Relaxed structures: SrNi4O8

The amount of N in SrNi4O8 was varied, by putting it in place of one Ni atom (site 1 of 2) in cells of 52 and 13 atoms. In each cell the atoms and the lattice relaxed.

N substituting for Ni (site 1 of 2) in SrNi4O8 (R-3m), 6.25% N, spin-polarized, relaxed in PBEsol:
52
Lattice="0.0001 -6.7451 -5.9891 -5.6068 3.1724 -5.7704 5.607 3.1723 -5.7706" pbc="T T T"
O -1.417 -1.094 -15.613
O 1.443 -1.108 -15.569
O -0.005 1.208 -15.616
Ni 0.008 -1.964 -14.651
Ni 1.391 0.497 -14.581
O -0.012 -0.36 -13.685
Sr -2.77 1.312 -11.644
O -1.417 -4.437 -9.845
O 1.436 -4.319 -9.825
O 0.001 -2.075 -9.844
O 2.793 -1.817 -9.759
O 1.57 0.761 -9.777
O -2.827 -1.805 -9.71
O -1.212 0.382 -9.653
O -4.326 0.691 -9.746
O 4.207 0.673 -9.693
O -2.792 2.967 -9.739
O 2.831 3.016 -9.706
O 0.023 3.184 -9.634
Ni -1.392 -2.737 -8.858
Ni 1.414 -2.682 -8.82
Ni 4.201 -2.676 -8.845
Ni -2.893 -0.204 -8.776
N -0.442 -0.204 -8.776
Ni 2.777 -0.203 -8.776
Ni 5.57 -0.203 -8.776
Ni -1.393 2.331 -8.692
Ni 1.413 2.276 -8.731
Ni 4.201 2.27 -8.705
O 0.024 -3.59 -7.917
O 4.208 -1.078 -7.858
O -1.209 -0.789 -7.897
O -2.792 -3.373 -7.811
O 2.831 -3.421 -7.845
O 1.57 -1.166 -7.774
O -4.326 -1.095 -7.806
O -2.827 1.398 -7.841
O 2.793 1.411 -7.792
O 0.001 1.669 -7.706
O 1.436 3.913 -7.726
O -1.417 4.031 -7.705
Sr -2.77 -1.716 -5.907
Sr -5.562 3.169 -5.781
Sr 0.01 3.169 -5.78
O -0.012 -0.046 -3.865
Ni 1.391 -0.903 -2.969
Ni -2.792 1.568 -2.881
Ni 0.008 1.558 -2.899
Ni 2.816 1.599 -2.909
O 1.444 0.702 -1.981
O -0.005 -1.614 -1.935
O -1.417 0.688 -1.938

N substituting for Ni (site 1 of 2) in SrNi4O8 (R-3m), 25% N, spin-polarized, relaxed in PBEsol:
13
Lattice="-5.4966 0 0 2.7483 5.3504 -0.3659 2.7483 -1.3293 -5.6695" pbc="T T T"
Sr -1.276 -1.321 -5.662
O -1.345 2.992 -4.229
O -2.751 -0.24 -3.923
O -0.157 0.05 -3.864
O 1.363 2.523 -3.917
Ni 4.009 4.552 -3.346
Ni -0.481 2.018 -3.011
N 2.088 2.018 -3.011
Ni -1.487 -0.515 -2.675
O -0.157 3.987 -2.158
O 1.363 1.514 -2.104
O 2.746 4.277 -2.098
O -1.345 1.044 -1.793
